Crystal record: InB7N8 (Cmm2)

This crystal was built from AlB7N8 (Cmm2; itself made from BN by substitution) by replacing Al by In.

The geometry is from PBE+D3(BJ) (VASP, 520 eV cutoff) under symmetry constraints. Single-point runs followed with the hybrid HSE06@PBE (GPAW).

Computing times, on virtual CPUs of a shared server
Method | k-points | One run
PBE+D3(BJ) (VASP) | 5×5×5 | not given
HSE06@PBE (GPAW) | 3×3×3 | 3 min on 4 CPUs
One run is the wall time to compute the 16-atom cell from scratch, at fixed geometry with those k-points, plus any analysis of its bands, orbitals and charges, which differs between methods.

A machine-learned potential finds that this structure, once disturbed, distorts and gains at least 177 meV per atom. The HSE06@PBE k-mesh misses a band edge, which was reached by a step of 0.24 eV along the PBE+D3(BJ) bands.

The crystal is orthorhombic (Cmm2). Its primitive cell in fractional coordinates:
a, b, c = 6.993, 6.993, 4.574 Å; α, β, γ = 90°, 90°, 135.31°
B 0.2662 0.2662 0.165
B 0 0.5 0.8369
B 0.7338 0.7338 0.165
B 0.5 0 0.8369
B 0.7503 0.2497 0.3343
B 0.5 0.5 0.6767
B 0.2497 0.7503 0.3343
N 0.7522 0.2478 0.669
N 0.2992 0.2992 0.8643
N 0.2478 0.7522 0.669
N 0.7008 0.7008 0.8643
N 0.5 0 0.169
N 0 0 0.2398
N 0 0.5 0.169
N 0.5 0.5 0.354
In 0 0 0.6526

Band gap (eV): PBE+D3(BJ) gives 2.39, HSE06@PBE gives 3.88
Formation energy (eV/atom): PBE+D3(BJ) gives −0.755
Volume per atom (Å³): PBE+D3(BJ) gives 9.83
Harmonic-mean electron mass (m_e): PBE+D3(BJ) gives 0.742

In PBE+D3(BJ) the gap is indirect; the valence edge is mainly N p; the conduction edge is mainly B p. The tight-binding model GFN1-xTB disagrees on the volume per atom, giving 11.31 Å³.

At 0 K, the machine-learned potential PET-OMat-S+D3(BJ) finds it unstable, with imaginary vibration at the zone centre (down to 291i cm⁻¹).